Crystal record: TaV3Zr4C4N4 (P3m1)

TaV3Zr4C4N4 was built from TaNbCN (P3m1; itself made from TaN by substitution) by replacing Nb by Zr, then replacing 75% of the Ta by V in an ordered pattern.

The DFT code relaxed the cell in PBEsol, with the DFT code's soft PAW datasets, plane waves to 420 eV, Gaussian smearing of 0.1 eV. A copy was also relaxed with the machine-learned potential SevenNet-l3i5.

Computing times, on virtual CPUs of a shared Intel Xeon (Granite Rapids) server
Method | k-points | One run
PBEsol | 6×6×6 | 97 s on 6 CPUs
r2SCAN | 6×6×6 | 6.5 min on 2 CPUs
SevenNet-l3i5 | n/a | 1.6 s on 1 CPU
One run is the wall time to compute the 16-atom cell from scratch, at fixed geometry with those k-points, plus any analysis of its bands, orbitals and charges, which differs between methods.

The formation energy's elemental references include diamond-cubic C. The spins were started parallel, and another order may lie lower.

The crystal is trigonal (P3m1). Its primitive cell in extended XYZ format, in Å:
16
Lattice="0 5.615 0 5.1824 0 -2.992 -5.1824 0 -2.992" pbc="T T T"
C 0.02 0.126 -0.034
C -2.591 0.173 -1.496
C 2.552 0.126 -1.496
C 0.02 0.126 -2.958
N 0.01 2.707 -0.018
N -2.591 2.659 -1.496
N 2.571 2.707 -1.496
N 0.01 2.707 -2.974
Zr -0.867 4.198 -1.496
Zr -3.453 4.198 -2.99
Zr 1.729 4.198 -2.994
Zr -0.864 4.216 -4.488
V -0.866 1.381 -1.496
V -3.454 1.381 -2.99
V 1.729 1.381 -2.994
Ta -0.864 1.406 -4.488

Method | Formation energy (eV/atom) | Spin moment per atom (μB) | Volume per atom (Å³) | Bulk modulus (GPa)
PBEsol | −0.703 | 0.08 | 10.88 | n/a
SevenNet-l3i5 | −0.638 | n/a | 11.39 | 245

It has no band gap in PBEsol, and the states at the Fermi level are mainly V d and Zr d. r2SCAN in a DFT program disagrees on the spin moment per atom, giving 0.26 μB. The hybrid HSE06 in a DFT program has no result, as its electronic state failed the program's own checks.

At 0 K, SevenNet-l3i5 finds no imaginary vibration at the zone centre. Its PBEsol energy of mixing from TaZrCN and VZrCN in the P3m1 structure is +6 meV/atom.